Cubic Ni20Zn3B6 from first principles

The starting structure is Materials Project mp-10131.

Method
VASP relaxed the atoms and the lattice in PBE, with PBE PAW potentials (B, Ni_pv, Zn), a 520 eV cutoff, Gaussian smearing of 0.1 eV and 5×5×5 k-points along the computed cell's own vectors. The spins are collinear and spin–orbit coupling is left out, so no moment has an orbital part. An atom's moment is the part within a sphere round it, so the atoms' moments needn't add up to the cell's.

Computing times, on virtual CPUs of a shared server
Method | k-points | Work | Runs | Total CPU time
PBE (VASP) | 5×5×5 | 1 cell of 29 atoms, relaxed | 2 | 74 min
A total includes any relaxation, mostly from another method's geometry, and further runs for band edges, spin states, other properties or references, whose cells and meshes can differ.

The PBE formation energy is against the pure elements, each relaxed by the same method, and has no fitted corrections. In a test on known compounds, such values lay typically 0.05 eV per atom from measured enthalpies, and over 0.18 in one case of ten. It doesn't show whether the crystal is stable against other compounds.

Structure
The crystal is cubic, Fm-3m (No. 225), with a = 10.485 Å. These and the sites are of the conventional cell, and the computed one has 29 atoms.

Element | Site | Position | Spin moment in PBE (μB)
B | 24e | 0, 0, 0.2748 | 0.00
Ni | 48h | 0, 0.1691, 0.1691 | 0.00
Ni | 32f | 0.1167, 0.1167, 0.3833 | 0.00
Zn | 8c | 1/4, 1/4, 1/4 | 0.00
Zn | 4a | 0, 0, 0 | 0.00

Results
Property | Method and value
Net spin moment of the 29-atom cell | PBE gives 0.00 μB
Formation energy | PBE gives −0.279 eV/atom
Volume | PBE gives 9.94 Å³ per atom

In PBE the state given has no atom with a moment of 0.1 μB or more, and no gap or one of under 0.1 eV. Its spins started with sizes of 1.5 μB on Ni. The crystal was relaxed from a start with parallel spins. No antiparallel start was tried, and one might keep its moments. The relaxation kept the symmetry of the atoms and their starting spins. Any distortions of under 0.02 Å were then averaged out.

Experiment
The measured lattice constant a is 10.555 Å (Crystallography Open Database entry 1510792, 1963), while PBE gives 10.485 Å.